InGa4AsSb4 (R3m)

The starting structure is that of InGa4Sb5 (R3m), with 1/5 of the Sb replaced by As in one ordered arrangement.

We optimised the atoms and lattice with plane-wave PBE in VASP, keeping the symmetry. For comparison we relaxed it with the machine-learned potential PET-MAD-S 1.6.

Computing times, on virtual CPUs of a shared server
Method | k-points | One run
PBE (VASP) | 8×8×8 | 3.1 min on 4 CPUs
PET-MAD-S 1.6 | n/a | under 1 s on 1 CPU
One run is the wall time to compute the 10-atom cell from scratch, at fixed geometry with those k-points, plus any analysis of its bands, orbitals and charges, which differs between methods.

The density of states is a broadened average over interpolated bands, and can be 20% or more from the value at the Fermi level itself.

Method | Formation energy (eV/atom) | Volume per atom (Å³) | Bulk modulus (GPa) | Density of states at E_F (states/eV per atom)
PBE | −0.153 | 30.02 | n/a | 0.05
PET-MAD-S 1.6 | −0.237 | 28.87 | 49 | n/a

It has no band gap in PBE.

At 0 K, PET-MAD-S 1.6 finds no imaginary vibration in a supercell of 40 atoms.

data_InGa4AsSb4
_symmetry_space_group_name_H-M 'R3m'
_symmetry_Int_Tables_number 160
_cell_length_a 4.392
_cell_length_b 4.392
_cell_length_c 53.914
_cell_angle_alpha 90
_cell_angle_beta 90
_cell_angle_gamma 120
loop_
_atom_site_label
_atom_site_fract_x
_atom_site_fract_y
_atom_site_fract_z
Ga1 0 0 0.0023
Ga2 0 0 0.4021
Ga3 0 0 0.802
Ga4 0 0 0.1948
As1 0 0 0.8483
In1 0 0 0.5993
Sb1 0 0 0.0521
Sb2 0 0 0.452
Sb3 0 0 0.2448
Sb4 0 0 0.6522